Relaxed structures: ScMnSi

In ScMnSi, the spins of the Mn atoms were started parallel, alternating in sign from one plane of Mn to the next, or absent. Indices refer to the conventional cell of the ordered crystal (P-62m). The atoms, the lattice and the sizes of the moments relaxed in each state.

ScMnSi (P-62m), spins ferromagnetic, relaxed in PBEsol (GPAW):
{"group": "P-62m", "cell": {"a": 6.463, "c": 3.754}, "sites": [["Mn", "3g", 0, 0.2312, 0.5], ["Sc", "3f", 0, 0.5841, 0], ["Si", "1a", 0, 0, 0], ["Si", "2d", "1/3", "2/3", 0.5]]}

ScMnSi (P-62m), spins ferromagnetic, relaxed in PBE (Quantum ESPRESSO):
{"group": "P-62m", "cell": {"a": 6.52, "c": 3.827}, "sites": [["Mn", "3g", 0, 0.2305, 0.5], ["Sc", "3f", 0, 0.5831, 0], ["Si", "1a", 0, 0, 0], ["Si", "2d", "1/3", "2/3", 0.5]]}

ScMnSi (P-62m), spins alternating (0001) planes, relaxed in PBEsol (GPAW):
{"group": "P-62m", "cell": {"a": 6.451, "c": 3.783}, "sites": [["Mn", "3g", 0, 0.2279, 0.5], ["Sc", "3f", 0, 0.5823, 0], ["Si", "1a", 0, 0, 0], ["Si", "2d", "1/3", "2/3", 0.5]]}

ScMnSi (P-62m), spins alternating (0001) planes, relaxed in PBE (Quantum ESPRESSO):
{"group": "P-62m", "cell": {"a": 6.514, "c": 3.85}, "sites": [["Mn", "3g", 0, 0.2278, 0.5], ["Sc", "3f", 0, 0.5813, 0], ["Si", "1a", 0, 0, 0], ["Si", "2d", "1/3", "2/3", 0.5]]}

ScMnSi (P-62m), no spin, relaxed in PBEsol (GPAW):
{"group": "P-62m", "cell": {"a": 6.66, "c": 3.37}, "sites": [["Mn", "3g", 0, 0.2543, 0.5], ["Sc", "3f", 0, 0.603, 0], ["Si", "1a", 0, 0, 0], ["Si", "2d", "1/3", "2/3", 0.5]]}

ScMnSi (P-62m), no spin, relaxed in PBE (Quantum ESPRESSO):
{"group": "P-62m", "cell": {"a": 6.716, "c": 3.422}, "sites": [["Mn", "3g", 0, 0.2522, 0.5], ["Sc", "3f", 0, 0.6012, 0], ["Si", "1a", 0, 0, 0], ["Si", "2d", "1/3", "2/3", 0.5]]}
